Relaxed structures: LaYB4C4

One point defect at a time was put into LaYB4C4: Y vacancy; La-on-Y antisite. The perfect cell has 40 atoms. Its lattice was held, and the atoms relaxed.

A neutral Y vacancy in LaYB4C4 (P4/m), 40-atom cell, relaxed in PBEsol (Quantum ESPRESSO):
{"group": "I4/m", "cell": {"a": 7.583, "c": 14.857}, "sites": [["B", "16i", 0.1124, 0.2489, 0.3733], ["B", "16i", 0.1128, 0.2451, 0.1255], ["C", "16i", 0.0878, 0.7496, 0.1291], ["C", "16i", 0.0895, 0.7521, 0.3747], ["La", "4c", 0, 0.5, 0], ["La", "4d", 0, 0.5, 0.25], ["Y", "2b", 0, 0, 0.5], ["Y", "4e", 0, 0, 0.2454]]}

A neutral La-on-Y antisite in LaYB4C4 (P4/m), 40-atom cell, relaxed in PBEsol (Quantum ESPRESSO):
{"group": "I4/m", "cell": {"a": 7.583, "c": 14.857}, "sites": [["B", "16i", 0.113, 0.2477, 0.374], ["B", "16i", 0.1137, 0.2486, 0.1282], ["C", "16i", 0.0881, 0.7524, 0.3742], ["C", "16i", 0.0884, 0.7509, 0.1284], ["La", "2a", 0, 0, 0], ["La", "4c", 0, 0.5, 0], ["La", "4d", 0, 0.5, 0.25], ["Y", "2b", 0, 0, 0.5], ["Y", "4e", 0, 0, 0.2512]]}
